Relaxed structures from a DFT study of Si on O's site in ZrO2 (P21/c)

They can include metastable forms and reference structures, such as a clean host or a free molecule. Learned potentials proposed many of the starting structures, and made any amorphous part.

A periodic cell (O47SiZr24, charge -2), relaxed in r2SCAN:
72
Lattice="6.0144 -5.2253 -5.2696 6.0144 5.2253 -5.2696 3.4302 0 10.5104" pbc="T T T"
O 8.48 0.83 -7.034
Zr 10.247 -0.242 -6.797
Zr 7.349 -2.836 -6.401
Zr 7.383 2.45 -6.417
O 9.101 -1.804 -6.134
O 6.273 -1.19 -5.338
O 10.815 1.187 -5.268
O 11.44 -1.287 -5.164
O 6.246 4.016 -5.154
O 8.145 -3.516 -4.5
O 8.082 1.919 -4.482
Zr 9.831 -2.394 -4.206
Zr 9.833 2.87 -4.119
Zr 6.936 0.35 -3.946
Zr 6.9 -4.954 -3.707
Zr 12.015 0.162 -3.658
O 8.77 -0.762 -3.587
O 5.345 1.396 -2.822
O 5.222 -4.068 -2.729
O 10.517 1.375 -2.705
Si 6.264 -1.468 -2.541
O 10.971 -1.349 -2.515
O 5.833 3.865 -2.526
O 2.513 0.904 -1.873
O 7.794 1.033 -1.922
O 7.668 -4.446 -1.774
O 12.786 0.804 -1.728
Zr 4.289 -0.258 -1.565
Zr 9.339 -0.226 -1.559
Zr 14.557 -0.209 -1.538
Zr 6.495 2.378 -1.155
Zr 6.468 -3.102 -0.889
O 8.306 -1.815 -0.78
O 3.061 -1.709 -0.824
O 8.216 3.504 -0.8
O 10.025 1.243 -0.13
O 4.948 1.267 -0.146
O 10.598 -1.266 0.094
O 5.343 -1.282 0.236
O 7.252 1.715 0.778
O 12.323 1.759 0.842
O 7.232 -3.492 1.034
Zr 8.988 -2.382 1.101
Zr 8.954 2.829 1.082
Zr 6.037 0.227 1.508
Zr 11.194 0.209 1.494
O 12.909 -0.898 1.791
O 2.635 -0.843 1.841
O 7.796 -0.836 1.769
O 7.759 4.326 1.833
O 9.606 -3.89 2.513
O 4.468 1.357 2.506
O 9.629 1.351 2.469
O 10.12 -1.36 2.664
O 10.104 3.896 2.719
O 4.965 -1.33 2.793
O 6.791 0.884 3.428
Zr 3.41 -0.236 3.75
Zr 8.535 -0.203 3.67
Zr 5.61 -2.843 4.178
Zr 5.618 2.397 4.159
O 7.34 -1.74 4.37
O 7.36 3.477 4.414
O 9.176 1.352 5.04
O 9.212 -3.932 5.13
O 4.051 1.257 5.154
O 4.519 -1.286 5.381
O 6.384 1.744 6.043
Zr 8.112 -2.406 6.297
Zr 8.11 2.862 6.338
Zr 5.213 0.225 6.787
O 6.875 -0.886 7.015

A periodic cell (O47SiZr24), relaxed in r2SCAN:
72
Lattice="6.0144 -5.2253 -5.2696 6.0144 5.2253 -5.2696 3.4302 0 10.5104" pbc="T T T"
O 11.097 1.16 -8.006
O 8.434 0.81 -7.023
Zr 10.225 -0.219 -6.764
Zr 7.377 -2.856 -6.458
Zr 7.329 2.407 -6.372
O 9.144 -1.842 -6.122
O 10.842 1.274 -5.343
O 11.499 -1.229 -5.184
O 6.216 3.967 -5.141
O 6.422 -1.361 -4.921
O 8.111 1.813 -4.452
O 8.136 -3.29 -4.365
Zr 10.071 -2.407 -4.226
Zr 9.841 2.849 -4.182
Zr 12.088 0.288 -3.752
Zr 6.838 -4.971 -3.653
Zr 6.828 0.457 -3.701
Si 7.258 -2.027 -3.499
O 8.676 -0.957 -3.535
O 5.278 1.341 -2.695
O 10.488 1.36 -2.733
O 11.001 -1.317 -2.54
O 5.823 3.86 -2.539
O 7.593 -4.438 -1.758
O 2.463 0.818 -1.794
O 7.709 0.922 -1.841
O 12.838 0.904 -1.815
Zr 4.236 -0.282 -1.541
Zr 9.426 -0.213 -1.521
Zr 14.564 -0.209 -1.546
Zr 6.378 -2.751 -1.213
Zr 6.516 2.412 -1.111
O 8.245 -1.75 -0.874
O 3.041 -1.773 -0.839
O 8.253 3.459 -0.849
O 4.935 1.267 -0.103
O 10.03 1.255 -0.128
O 10.535 -1.273 0.109
O 5.397 -1.244 0.067
O 7.182 -3.415 0.814
O 12.296 1.733 0.833
O 7.214 1.776 0.824
Zr 8.929 -2.412 1.059
Zr 8.965 2.846 1.093
Zr 6.055 0.206 1.509
Zr 11.16 0.203 1.544
O 12.856 -0.923 1.819
O 2.646 -0.783 1.756
O 7.797 -0.836 1.776
O 7.796 4.384 1.793
O 9.622 -3.884 2.462
O 4.49 1.365 2.513
O 9.587 1.358 2.501
O 4.973 -1.334 2.722
O 10.114 3.883 2.722
O 10.066 -1.352 2.781
O 6.79 0.878 3.426
Zr 3.35 -0.197 3.702
Zr 8.479 -0.202 3.711
Zr 5.615 -2.819 4.162
Zr 5.609 2.404 4.162
O 7.332 3.505 4.43
O 7.393 -1.735 4.458
O 9.265 -3.947 5.121
O 4.03 1.267 5.124
O 9.139 1.251 5.121
O 4.537 -1.268 5.358
O 6.35 1.741 6.062
Zr 8.038 -2.479 6.44
Zr 8.066 2.869 6.353
Zr 5.196 0.2 6.761
O 6.954 -0.84 7.032

A periodic cell (O47SiZr24, charge +2), relaxed in r2SCAN:
72
Lattice="6.0144 -5.2253 -5.2696 6.0144 5.2253 -5.2696 3.4302 0 10.5104" pbc="T T T"
O 8.449 0.848 -7.038
Zr 10.21 -0.2 -6.775
Zr 7.326 2.43 -6.393
O 9.103 -1.772 -6.059
O 10.861 1.26 -5.335
O 11.485 -1.232 -5.188
O 6.209 3.945 -5.146
O 6.467 -1.406 -4.856
O 8.162 -3.382 -4.383
O 8.089 1.827 -4.438
Zr 10.077 -2.41 -4.243
Zr 9.859 2.86 -4.174
Zr 12.085 0.27 -3.728
Zr 6.858 0.467 -3.749
Si 7.318 -2.183 -3.506
O 8.533 -1.01 -3.438
O 5.143 -3.955 -2.693
O 5.314 1.365 -2.748
O 10.465 1.354 -2.729
O 10.943 -1.307 -2.563
O 5.786 3.876 -2.539
O 7.679 0.891 -1.857
O 2.508 0.883 -1.819
O 12.83 0.904 -1.814
O 7.581 -4.503 -1.732
Zr 4.227 -0.24 -1.528
Zr 9.412 -0.194 -1.489
Zr 14.555 -0.204 -1.544
Zr 6.424 -2.843 -1.127
Zr 6.528 2.428 -1.128
O 8.204 -1.746 -0.874
O 8.274 3.435 -0.864
O 3.059 -1.748 -0.839
O 4.927 1.291 -0.134
O 10.049 1.267 -0.118
O 5.392 -1.246 0.047
O 10.52 -1.266 0.105
O 7.199 -3.43 0.827
O 12.329 1.744 0.818
O 7.208 1.784 0.807
Zr 8.941 -2.408 1.069
Zr 8.96 2.854 1.088
Zr 6.056 0.212 1.486
Zr 11.153 0.22 1.539
Zr 0.832 0.166 1.614
O 12.865 -0.892 1.819
O 2.638 -0.817 1.766
O 7.797 -0.825 1.758
O 7.789 4.381 1.801
O 9.629 -3.881 2.474
O 4.482 1.362 2.492
O 9.589 1.374 2.498
O 4.986 -1.338 2.706
O 10.12 3.902 2.724
O 10.067 -1.335 2.786
O 6.773 0.884 3.409
Zr 3.375 -0.208 3.711
Zr 8.454 -0.171 3.672
Zr 10.79 -2.847 4.048
Zr 5.591 2.412 4.145
Zr 5.618 -2.813 4.153
O 7.319 3.506 4.424
O 7.439 -1.741 4.466
O 9.179 1.228 5.12
O 4.02 1.278 5.12
O 9.279 -3.954 5.152
O 4.549 -1.258 5.353
O 6.35 1.732 6.037
Zr 8.028 2.874 6.339
Zr 8.016 -2.456 6.423
Zr 5.187 0.21 6.756
O 6.954 -0.854 7.069

A periodic cell (O47SiZr24, charge +4), relaxed in r2SCAN:
72
Lattice="6.0144 -5.2253 -5.2696 6.0144 5.2253 -5.2696 3.4302 0 10.5104" pbc="T T T"
O 8.43 0.821 -7.025
Zr 10.162 -0.242 -6.802
Zr 7.29 -2.731 -6.368
Zr 7.32 2.445 -6.409
O 9.099 -1.839 -6.051
O 10.786 1.195 -5.266
O 11.477 -1.252 -5.201
O 6.204 3.975 -5.165
O 6.246 -1.202 -5.131
O 8.02 1.875 -4.406
Zr 10.079 -2.418 -4.234
Zr 9.789 2.881 -4.154
O 8.024 -3.205 -4.029
Zr 6.82 0.43 -3.848
Zr 12.076 0.199 -3.674
O 8.615 -0.824 -3.547
Si 7.62 -2.019 -2.903
O 5.202 -3.849 -2.667
O 5.305 1.329 -2.739
O 10.448 1.359 -2.712
O 10.953 -1.315 -2.567
O 5.774 3.879 -2.557
O 7.606 0.778 -1.828
O 12.811 0.885 -1.803
O 7.522 -4.472 -1.727
O 2.422 0.85 -1.665
Zr 14.546 -0.208 -1.54
Zr 4.109 -0.13 -1.472
Zr 9.441 -0.094 -1.526
O 8.262 -1.959 -1.31
Zr 6.535 2.408 -1.137
Zr 6.28 -3.014 -0.923
O 8.286 3.424 -0.914
O 3.078 -1.775 -0.834
O 4.915 1.28 -0.102
O 10.051 1.297 -0.116
O 5.408 -1.278 -0.009
O 10.421 -1.257 0.07
O 7.21 -3.455 0.838
O 7.205 1.794 0.8
O 12.344 1.766 0.807
Zr 8.999 -2.455 1.113
Zr 8.959 2.848 1.078
Zr 6.093 0.198 1.502
Zr 11.15 0.227 1.511
Zr 0.808 0.141 1.597
O 7.825 -0.854 1.684
O 2.637 -0.726 1.724
O 12.867 -0.868 1.807
O 7.803 4.384 1.806
O 9.649 -3.864 2.508
O 4.491 1.363 2.512
O 9.597 1.368 2.485
O 10.09 -1.351 2.728
O 4.942 -1.328 2.681
O 10.131 3.908 2.712
O 6.782 0.856 3.421
Zr 3.369 -0.179 3.714
Zr 8.509 -0.177 3.691
Zr 5.599 -2.787 4.132
Zr 5.597 2.393 4.147
O 7.375 -1.763 4.391
O 7.297 3.513 4.433
O 9.139 1.334 5.092
O 9.281 -3.929 5.188
O 4.012 1.267 5.153
O 4.56 -1.235 5.357
O 6.326 1.737 6.083
Zr 8.044 -2.461 6.279
Zr 8.029 2.859 6.329
Zr 5.191 0.198 6.78
O 7.122 -0.834 7.131

A periodic cell (O47SiZr24, charge -1, atomic moments summing to 0.6 μB), relaxed in r2SCAN:
72
Lattice="6.0144 -5.2253 -5.2696 6.0144 5.2253 -5.2696 3.4302 0 10.5104" pbc="T T T"
O 8.474 0.832 -7.031
Zr 10.23 -0.251 -6.798
Zr 7.336 -2.837 -6.391
Zr 7.38 2.463 -6.431
O 9.088 -1.804 -6.131
O 6.252 -1.196 -5.277
O 10.816 1.174 -5.266
O 11.436 -1.292 -5.166
O 6.25 4.015 -5.159
O 8.131 -3.508 -4.488
O 8.099 1.936 -4.481
Zr 9.828 -2.395 -4.202
Zr 6.955 0.383 -3.961
O 8.79 -0.746 -3.595
Zr 12.008 0.148 -3.648
O 5.355 1.384 -2.827
O 5.237 -4.028 -2.711
O 10.502 1.38 -2.704
Si 6.371 -1.47 -2.541
O 10.968 -1.355 -2.506
O 5.821 3.869 -2.531
O 2.502 0.893 -1.859
O 7.733 0.963 -1.909
O 7.662 -4.48 -1.764
O 12.78 0.803 -1.731
Zr 9.353 -0.218 -1.553
Zr 4.264 -0.232 -1.549
Zr 14.552 -0.208 -1.541
Zr 6.493 2.39 -1.152
Zr 6.465 -3.155 -0.883
O 8.228 -1.771 -0.793
O 3.08 -1.709 -0.839
O 8.238 3.473 -0.83
O 4.94 1.268 -0.153
O 10.034 1.245 -0.13
O 10.562 -1.271 0.094
O 5.383 -1.277 0.18
O 7.249 1.721 0.778
O 12.334 1.758 0.842
O 7.235 -3.512 1.023
Zr 8.974 -2.381 1.102
Zr 3.842 -2.344 1.133
Zr 8.955 2.83 1.077
Zr 6.048 0.231 1.504
Zr 11.182 0.207 1.498
Zr 0.889 0.258 1.556
O 12.905 -0.887 1.79
O 2.654 -0.832 1.819
O 7.795 -0.843 1.784
O 7.759 4.322 1.83
O 9.609 -3.883 2.511
O 4.472 1.353 2.504
O 9.627 1.355 2.467
O 10.112 -1.354 2.686
O 10.11 3.904 2.71
O 4.983 -1.333 2.767
O 6.792 0.878 3.432
Zr 3.425 -0.24 3.739
Zr 8.53 -0.203 3.683
Zr 5.61 -2.841 4.17
Zr 5.618 2.392 4.16
O 7.348 -1.752 4.391
O 7.356 3.48 4.42
O 9.191 1.359 5.036
O 9.197 -3.931 5.14
O 4.042 1.261 5.149
O 4.533 -1.28 5.373
O 6.379 1.748 6.051
Zr 8.085 -2.411 6.313
Zr 8.102 2.865 6.336
Zr 5.208 0.23 6.781
O 6.914 -0.865 7.025

A periodic cell (O47SiZr24, charge +1, atomic moments summing to 0.7 μB), relaxed in r2SCAN:
72
Lattice="6.0144 -5.2253 -5.2696 6.0144 5.2253 -5.2696 3.4302 0 10.5104" pbc="T T T"
O 8.441 0.829 -7.028
Zr 10.217 -0.209 -6.768
Zr 7.33 2.42 -6.377
O 9.124 -1.81 -6.093
O 10.844 1.266 -5.336
O 11.489 -1.23 -5.185
O 6.208 3.957 -5.144
O 6.45 -1.38 -4.896
O 8.148 -3.336 -4.373
O 8.095 1.824 -4.436
Zr 10.075 -2.411 -4.238
Zr 9.85 2.856 -4.173
Zr 6.844 -5.017 -3.658
Zr 12.086 0.28 -3.741
Zr 6.839 0.456 -3.733
Si 7.285 -2.104 -3.507
O 8.597 -0.994 -3.484
O 5.121 -4.024 -2.712
O 5.304 1.361 -2.731
O 10.478 1.357 -2.729
O 10.967 -1.313 -2.555
O 5.803 3.867 -2.539
O 7.589 -4.464 -1.751
O 2.488 0.843 -1.806
O 7.697 0.91 -1.849
O 12.834 0.906 -1.816
Zr 4.245 -0.273 -1.543
Zr 9.414 -0.202 -1.504
Zr 14.559 -0.204 -1.546
Zr 6.386 -2.796 -1.169
Zr 6.524 2.419 -1.12
O 8.219 -1.746 -0.878
O 8.262 3.451 -0.853
O 3.043 -1.756 -0.829
O 4.936 1.278 -0.122
O 10.042 1.263 -0.121
O 10.526 -1.268 0.107
O 5.395 -1.244 0.067
O 7.186 -3.421 0.816
O 12.318 1.737 0.828
O 7.213 1.779 0.815
Zr 8.932 -2.411 1.06
Zr 8.963 2.851 1.091
Zr 6.059 0.209 1.498
Zr 11.154 0.214 1.542
O 12.86 -0.904 1.819
O 2.64 -0.801 1.765
O 7.798 -0.831 1.768
O 7.791 4.382 1.798
O 9.625 -3.883 2.465
O 4.487 1.363 2.499
O 9.589 1.367 2.499
O 4.979 -1.335 2.718
O 10.117 3.892 2.724
O 10.067 -1.345 2.783
O 6.782 0.882 3.42
Zr 3.361 -0.201 3.709
Zr 8.465 -0.188 3.691
Zr 10.802 -2.857 4.046
Zr 5.62 -2.813 4.161
Zr 5.599 2.409 4.152
O 7.323 3.507 4.427
O 7.421 -1.741 4.464
O 9.273 -3.95 5.133
O 9.159 1.239 5.12
O 4.026 1.274 5.12
O 4.544 -1.262 5.358
O 6.347 1.741 6.05
Zr 8.041 2.875 6.345
Zr 8.034 -2.473 6.441
Zr 5.195 0.204 6.761
O 6.963 -0.841 7.044

A periodic cell (O47SiZr24, charge +3, atomic moments summing to 0.6 μB), relaxed in r2SCAN:
72
Lattice="6.0144 -5.2253 -5.2696 6.0144 5.2253 -5.2696 3.4302 0 10.5104" pbc="T T T"
O 8.474 0.852 -7.054
Zr 10.215 -0.203 -6.79
Zr 7.334 2.428 -6.417
O 9.101 -1.779 -6.054
O 10.876 1.252 -5.342
O 11.48 -1.24 -5.189
O 6.219 3.924 -5.166
O 6.447 -1.401 -4.812
O 8.103 1.843 -4.457
O 8.102 -3.362 -4.315
Zr 10.074 -2.409 -4.235
Zr 6.892 0.506 -3.763
Zr 12.086 0.246 -3.723
Si 7.327 -2.131 -3.464
O 8.553 -0.971 -3.449
O 5.224 -3.917 -2.72
O 5.325 1.358 -2.744
O 10.466 1.35 -2.741
O 10.944 -1.315 -2.559
O 5.797 3.877 -2.549
O 7.675 0.887 -1.859
O 7.607 -4.469 -1.78
O 2.497 0.864 -1.78
O 12.83 0.895 -1.819
Zr 14.552 -0.216 -1.558
Zr 4.203 -0.203 -1.51
Zr 9.412 -0.199 -1.483
Zr 6.461 -2.88 -1.073
Zr 6.532 2.429 -1.118
O 3.079 -1.757 -0.86
O 8.274 3.451 -0.872
O 8.217 -1.743 -0.848
O 4.919 1.293 -0.123
O 10.043 1.261 -0.125
O 5.412 -1.244 0.025
O 10.532 -1.278 0.114
O 7.229 -3.467 0.827
O 12.306 1.729 0.798
O 7.219 1.775 0.798
Zr 3.867 -2.367 1.076
Zr 8.956 -2.412 1.083
Zr 8.969 2.847 1.077
Zr 6.071 0.211 1.485
Zr 11.143 0.197 1.539
Zr 0.845 0.095 1.576
O 2.659 -0.81 1.736
O 12.882 -0.882 1.814
O 7.804 -0.837 1.767
O 7.792 4.362 1.805
O 9.652 -3.886 2.479
O 4.489 1.36 2.491
O 9.596 1.364 2.495
O 4.988 -1.341 2.689
O 10.135 3.898 2.706
O 10.075 -1.335 2.803
O 6.774 0.877 3.412
Zr 3.389 -0.202 3.703
Zr 8.452 -0.168 3.677
Zr 5.597 -2.825 4.121
Zr 10.778 -2.841 4.067
Zr 5.593 2.407 4.147
O 7.44 -1.768 4.446
O 7.322 3.497 4.426
O 9.192 1.234 5.115
O 4.03 1.265 5.126
O 9.275 -3.966 5.155
O 4.568 -1.265 5.343
O 6.354 1.721 6.049
Zr 8.022 2.86 6.331
Zr 7.957 -2.499 6.36
Zr 5.19 0.199 6.753
O 7.027 -0.849 7.076

A periodic cell (O47SiZr24, charge +6), relaxed in r2SCAN:
72
Lattice="6.0144 -5.2253 -5.2696 6.0144 5.2253 -5.2696 3.4302 0 10.5104" pbc="T T T"
O 8.56 0.905 -7.133
Zr 10.196 -0.285 -6.792
Zr 7.353 -2.849 -6.358
Zr 7.365 2.376 -6.396
O 9.085 -1.752 -5.966
O 10.777 1.18 -5.264
O 11.498 -1.269 -5.188
O 6.191 3.852 -5.171
O 6.525 -1.56 -4.712
O 8.08 1.784 -4.406
O 8.062 -3.434 -4.294
Zr 10.087 -2.416 -4.21
Zr 9.736 2.918 -4.077
Zr 12.118 0.198 -3.704
Zr 6.865 0.383 -3.73
O 8.567 -1.046 -3.305
Si 7.43 -2.262 -3.248
O 5.458 -3.93 -2.69
O 5.352 1.333 -2.718
O 10.512 1.383 -2.708
O 10.989 -1.283 -2.559
O 5.804 3.882 -2.547
O 6.107 -1.424 -2.415
O 7.906 -3.15 -1.886
O 12.897 0.966 -1.898
O 7.733 0.871 -1.816
O 2.554 0.877 -1.729
Zr 9.535 -0.009 -1.562
Zr 14.536 -0.258 -1.544
Zr 4.222 -0.179 -1.482
Zr 6.567 2.439 -1.105
Zr 6.159 -2.884 -0.85
O 8.22 3.644 -0.81
O 3.058 -1.715 -0.734
O 4.963 1.291 -0.103
O 10.131 1.329 -0.125
O 10.245 -1.29 0.036
O 5.354 -1.267 0.157
O 7.285 -3.515 0.704
O 12.427 1.632 0.748
O 7.294 1.751 0.767
Zr 9.004 2.861 1.091
Zr 9.018 -2.518 1.24
Zr 0.772 0.022 1.444
Zr 6.106 0.246 1.505
Zr 11.165 0.193 1.523
O 7.779 -0.931 1.717
O 7.794 4.33 1.842
O 12.838 -0.98 1.866
O 2.57 -0.741 1.934
O 9.698 -3.921 2.549
O 9.636 1.331 2.481
O 4.527 1.369 2.521
O 10.138 3.866 2.741
O 10.092 -1.359 2.824
O 4.953 -1.293 2.77
O 6.818 0.924 3.385
Zr 8.476 -0.145 3.635
Zr 3.509 -0.17 3.778
Zr 5.698 -2.781 4.147
Zr 5.589 2.411 4.164
O 7.499 -1.727 4.509
O 7.244 3.552 4.505
O 9.244 -4.03 5.145
O 9.224 1.15 5.121
O 4.023 1.277 5.193
O 4.608 -1.248 5.369
O 6.363 1.666 6.036
Zr 8.01 -2.493 6.375
Zr 8.01 2.793 6.356
Zr 5.234 0.161 6.819
O 7.021 -0.914 7.164

A periodic cell (O47SiZr24, charge +5, atomic moments summing to 0.5 μB), relaxed in r2SCAN:
72
Lattice="6.0144 -5.2253 -5.2696 6.0144 5.2253 -5.2696 3.4302 0 10.5104" pbc="T T T"
O 8.546 0.905 -7.1
Zr 10.213 -0.242 -6.787
Zr 7.356 -2.841 -6.395
Zr 7.353 2.386 -6.382
O 9.091 -1.727 -5.987
O 10.829 1.22 -5.26
O 11.497 -1.251 -5.176
O 6.213 3.876 -5.152
O 6.526 -1.566 -4.722
O 8.092 -3.433 -4.4
O 8.098 1.754 -4.421
Zr 10.096 -2.41 -4.233
Zr 9.75 2.896 -4.075
Zr 12.095 0.206 -3.674
Zr 6.882 0.37 -3.711
Si 7.425 -2.323 -3.296
O 8.57 -1.125 -3.263
O 5.358 -3.92 -2.71
O 5.361 1.331 -2.721
O 10.485 1.369 -2.693
O 10.979 -1.29 -2.535
O 5.815 3.896 -2.531
O 6.152 -1.464 -2.42
O 7.791 -3.484 -2.075
O 12.871 0.947 -1.851
O 2.558 0.881 -1.75
O 7.739 0.903 -1.839
Zr 4.216 -0.19 -1.482
Zr 14.549 -0.241 -1.543
Zr 9.495 -0.101 -1.477
Zr 6.575 2.439 -1.113
Zr 6.276 -2.861 -0.814
O 8.209 3.66 -0.805
O 3.058 -1.721 -0.749
O 4.965 1.293 -0.121
O 10.092 1.326 -0.108
O 10.391 -1.259 0.094
O 5.343 -1.26 0.164
O 7.318 -3.574 0.749
O 12.375 1.682 0.774
O 7.288 1.756 0.769
Zr 8.998 2.875 1.1
Zr 9.001 -2.44 1.176
Zr 0.777 0.064 1.482
Zr 6.104 0.247 1.5
Zr 11.165 0.208 1.548
O 7.766 -0.914 1.779
O 12.866 -0.943 1.859
O 2.568 -0.766 1.905
O 7.779 4.321 1.865
O 9.691 -3.906 2.515
O 4.532 1.375 2.499
O 9.622 1.351 2.503
O 10.147 3.88 2.74
O 4.939 -1.29 2.774
O 10.09 -1.329 2.83
O 6.812 0.92 3.396
Zr 8.469 -0.15 3.666
Zr 3.471 -0.145 3.749
Zr 5.655 -2.787 4.151
Zr 5.613 2.418 4.16
O 7.474 -1.731 4.502
O 7.296 3.526 4.495
O 9.245 -4.012 5.144
O 9.224 1.155 5.145
O 4.031 1.304 5.148
O 4.585 -1.23 5.368
O 6.368 1.689 6.05
Zr 7.991 -2.494 6.375
Zr 8.028 2.809 6.366
Zr 5.224 0.185 6.804
O 7.037 -0.89 7.152

A periodic cell (O47SiZr24, charge -2), relaxed in r2SCAN:
72
Lattice="6.0144 -5.2253 -5.2696 6.0144 5.2253 -5.2696 3.4302 0 10.5104" pbc="T T T"
O 8.526 0.889 -7.116
Zr 10.225 -0.246 -6.785
Zr 7.337 2.399 -6.405
O 9.053 -1.738 -6.071
O 10.78 1.238 -5.346
O 11.408 -1.277 -5.172
O 6.244 3.984 -5.174
O 6.269 -1.312 -5.107
O 8.285 -3.773 -4.771
O 8.053 1.771 -4.511
Zr 9.814 -2.505 -4.153
Zr 9.767 2.789 -4.119
Zr 6.9 0.253 -3.763
Zr 6.988 -4.895 -3.684
Zr 11.997 0.158 -3.734
O 8.663 -0.788 -3.559
O 5.335 1.405 -2.797
O 5.332 -3.883 -2.671
O 10.465 1.284 -2.731
O 11.029 -1.371 -2.554
O 5.735 -1.234 -2.502
O 5.84 3.948 -2.522
Si 8.405 -3.255 -1.957
O 2.551 0.979 -1.98
O 7.731 1.037 -1.966
O 12.85 0.854 -1.843
Zr 9.269 -0.345 -1.567
Zr 14.577 -0.212 -1.558
Zr 4.18 -0.144 -1.518
Zr 6.504 2.437 -1.163
Zr 11.648 2.29 -1.103
Zr 6.223 -2.676 -1.021
O 3.008 -1.694 -0.817
O 8.216 3.601 -0.788
O 7.718 -1.013 -0.358
O 5 1.299 -0.223
O 10.069 1.189 -0.14
O 10.472 -1.369 0.048
O 5.188 -1.221 0.178
O 7.321 1.729 0.731
O 7.079 -3.495 0.807
O 12.423 1.645 0.803
Zr 8.846 -2.487 0.881
Zr 8.989 2.844 1.086
Zr 6.307 0.112 1.398
Zr 11.155 0.156 1.492
O 12.909 -0.918 1.8
O 7.788 4.342 1.803
O 2.575 -0.943 1.926
O 7.803 -1.122 2.044
O 4.778 1.185 2.361
O 9.605 -3.875 2.46
O 9.632 1.34 2.475
O 5.039 -1.465 2.725
O 10.119 3.897 2.716
O 10.192 -1.307 2.757
O 6.95 0.87 3.381
Zr 3.578 -0.347 3.701
Zr 8.572 -0.292 3.769
Zr 10.762 -2.836 4.08
Zr 5.655 2.334 4.063
O 7.355 3.495 4.396
O 7.331 -1.747 4.54
O 4.207 1.111 5.149
O 9.217 1.258 5.113
O 9.221 -3.923 5.154
O 4.596 -1.38 5.389
O 6.452 1.699 5.978
Zr 8.12 2.866 6.31
Zr 8.083 -2.404 6.383
Zr 5.218 0.219 6.744
O 6.884 -0.917 7.088

A periodic cell (O47SiZr24), relaxed in r2SCAN:
72
Lattice="6.0144 -5.2253 -5.2696 6.0144 5.2253 -5.2696 3.4302 0 10.5104" pbc="T T T"
O 8.551 0.876 -7.084
Zr 10.356 -0.187 -6.825
Zr 7.366 -2.808 -6.383
Zr 7.365 2.387 -6.376
Si 13.317 -0.008 -6.271
O 9.096 -1.739 -6.104
O 10.754 1.327 -5.336
O 6.268 -1.258 -5.171
O 11.387 -1.335 -5.175
O 6.276 3.968 -5.187
O 8.07 -3.448 -4.395
O 8.037 1.802 -4.393
Zr 9.813 -2.357 -4.182
Zr 9.822 2.828 -4.147
Zr 6.91 0.202 -3.751
Zr 12.106 0.257 -3.795
O 8.655 -0.836 -3.468
O 5.328 -3.856 -2.815
O 5.304 1.277 -2.771
O 10.453 1.342 -2.721
O 10.979 -1.323 -2.552
O 5.808 3.745 -2.608
O 5.821 -1.366 -2.536
O 7.638 0.83 -1.785
O 12.817 0.802 -1.809
O 2.501 0.867 -1.822
Zr 4.228 -0.257 -1.557
Zr 14.593 -0.204 -1.578
Zr 9.408 -0.221 -1.539
Zr 6.385 2.289 -1.152
Zr 6.417 -2.835 -1.022
O 8.25 -1.863 -0.889
O 8.058 3.632 -0.928
O 3.047 -1.736 -0.808
O 4.884 1.231 -0.129
O 10.036 1.303 -0.138
O 5.396 -1.257 0.053
O 10.561 -1.233 0.075
O 7.244 1.79 0.765
O 12.385 1.754 0.771
O 7.042 -3.151 1.089
Zr 8.946 -2.396 1.079
Zr 9 2.829 1.085
Zr 0.918 0.185 1.491
Zr 6.124 0.223 1.463
Zr 11.236 0.224 1.51
O 7.909 -0.716 1.702
O 12.968 -0.851 1.761
O 2.725 -0.753 1.807
O 7.819 4.361 1.768
O 9.627 -3.885 2.458
O 4.533 1.38 2.481
O 9.645 1.374 2.495
O 5.076 -1.385 2.664
O 10.124 -1.353 2.715
O 10.143 3.878 2.691
O 6.787 0.852 3.426
Zr 8.55 -0.205 3.696
Zr 3.694 -0.123 3.669
Zr 5.663 -2.877 4.108
Zr 5.673 2.466 4.133
O 7.386 -1.753 4.364
O 7.412 3.468 4.396
O 9.207 -3.942 5.085
O 4.137 1.324 5.128
O 9.203 1.26 5.112
O 4.52 -1.26 5.309
O 6.398 1.757 6.061
Zr 8.129 -2.397 6.317
Zr 8.121 2.817 6.319
Zr 5.211 0.235 6.764
O 6.912 -0.888 7.033

A periodic cell (O47SiZr24, charge +2), relaxed in r2SCAN:
72
Lattice="6.0144 -5.2253 -5.2696 6.0144 5.2253 -5.2696 3.4302 0 10.5104" pbc="T T T"
O 8.531 0.899 -7.091
Zr 10.222 -0.167 -6.757
Zr 7.348 -2.791 -6.416
Zr 7.331 2.404 -6.366
O 9.086 -1.725 -6.098
O 10.741 1.338 -5.344
O 6.273 -1.259 -5.161
O 6.226 3.951 -5.159
O 11.365 -1.355 -5.135
O 8.098 -3.443 -4.457
O 8.03 1.804 -4.415
Zr 9.805 -2.357 -4.155
Zr 9.813 2.811 -4.155
Zr 12.061 0.241 -3.808
Zr 6.904 0.228 -3.746
O 8.65 -0.815 -3.481
O 5.544 -3.878 -2.731
O 10.469 1.345 -2.726
O 5.328 1.441 -2.747
O 5.796 -1.31 -2.526
O 10.968 -1.329 -2.545
O 6.099 4.066 -2.317
O 12.816 0.837 -1.859
O 2.498 0.887 -1.843
O 7.658 0.856 -1.791
Zr 4.195 -0.238 -1.551
Zr 14.549 -0.194 -1.599
Zr 9.417 -0.212 -1.544
Si 7.09 5.029 -1.214
Zr 6.413 2.252 -1.073
Zr 6.426 -2.77 -1.028
O 8.267 -1.857 -0.925
O 3.022 -1.709 -0.808
O 8.108 3.705 -0.822
O 4.897 1.219 -0.115
O 10.065 1.289 -0.116
O 5.393 -1.276 0.072
O 10.571 -1.25 0.08
O 12.446 1.71 0.785
O 7.274 1.754 0.771
O 7.16 -3.318 0.907
Zr 8.98 -2.394 1.065
Zr 9.015 2.838 1.116
Zr 0.976 0.222 1.349
Zr 6.119 0.205 1.482
Zr 11.229 0.223 1.502
O 7.862 -0.799 1.734
O 7.802 4.378 1.745
O 2.724 -0.782 1.786
O 13.063 -0.845 1.817
O 9.629 -3.869 2.455
O 4.505 1.354 2.486
O 9.65 1.366 2.495
O 5.067 -1.38 2.683
O 10.144 -1.326 2.706
O 10.12 3.893 2.705
O 6.784 0.85 3.422
Zr 3.668 -0.19 3.634
Zr 8.54 -0.214 3.704
Zr 5.674 -2.876 4.144
Zr 5.63 2.437 4.109
O 7.39 -1.754 4.412
O 7.369 3.47 4.376
O 9.214 -3.939 5.073
O 4.051 1.264 5.103
O 9.179 1.26 5.117
O 4.535 -1.289 5.314
O 6.355 1.761 6.035
Zr 8.149 -2.389 6.337
Zr 8.054 2.804 6.274
Zr 5.192 0.217 6.76
O 6.918 -0.875 7.03
